Relaxed structures: Hf2ZrCN

In Hf2ZrCN, every Zr atom was replaced by Ti, Nb or Ta. Each began in the structure of Hf2ZrCN, and the atoms and the lattice relaxed within its symmetry.

Hf2ZrCN (R3m), relaxed in r2SCAN:
{"group": "R3m", "cell": {"a": 3.274, "c": 23.585}, "sites": [["C", "3a", 0, 0, 0.6103], ["Hf", "3a", 0, 0, 0.0001], ["Hf", "3a", 0, 0, 0.2242], ["N", "3a", 0, 0, 0.3892], ["Zr", "3a", 0, 0, 0.7761]]}

Hf2ZrCN (R3m), relaxed in PBEsol:
{"group": "R3m", "cell": {"a": 3.253, "c": 23.361}, "sites": [["C", "3a", 0, 0, 0.3901], ["Hf", "3a", 0, 0, 0.7756], ["Hf", "3a", 0, 0, 0.9996], ["N", "3a", 0, 0, 0.6103], ["Zr", "3a", 0, 0, 0.2244]]}

Hf2TiCN (R3m), relaxed in PBEsol:
{"group": "R3m", "cell": {"a": 3.182, "c": 22.648}, "sites": [["C", "3a", 0, 0, 0.6089], ["Hf", "3a", 0, 0, 0.0016], ["Hf", "3a", 0, 0, 0.2208], ["N", "3a", 0, 0, 0.3948], ["Ti", "3a", 0, 0, 0.7739]]}

Hf2NbCN (R3m), relaxed in PBEsol:
{"group": "R3m", "cell": {"a": 3.192, "c": 22.874}, "sites": [["C", "3a", 0, 0, 0.6092], ["Hf", "3a", 0, 0, 0.0014], ["Hf", "3a", 0, 0, 0.22], ["N", "3a", 0, 0, 0.3923], ["Nb", "3a", 0, 0, 0.7772]]}

Hf2TaCN (R3m), relaxed in PBEsol:
{"group": "R3m", "cell": {"a": 3.181, "c": 22.877}, "sites": [["C", "3a", 0, 0, 0.3909], ["Hf", "3a", 0, 0, 0.7807], ["Hf", "3a", 0, 0, 0.9993], ["N", "3a", 0, 0, 0.6072], ["Ta", "3a", 0, 0, 0.2219]]}

Hf2TaCN (R3m), held on the lattice of Hf2ZrCN, relaxed in r2SCAN:
{"group": "R3m", "cell": {"a": 3.274, "c": 23.582}, "sites": [["C", "3a", 0, 0, 0.3901], ["Hf", "3a", 0, 0, 0.7802], ["Hf", "3a", 0, 0, 0.9998], ["N", "3a", 0, 0, 0.6079], ["Ta", "3a", 0, 0, 0.2221]]}

Hf2TaCN (R3m), held on the lattice of Hf2ZrCN, relaxed in PBEsol:
{"group": "R3m", "cell": {"a": 3.253, "c": 23.361}, "sites": [["C", "3a", 0, 0, 0.3907], ["Hf", "3a", 0, 0, 0.7796], ["Hf", "3a", 0, 0, 0.9993], ["N", "3a", 0, 0, 0.6073], ["Ta", "3a", 0, 0, 0.2231]]}
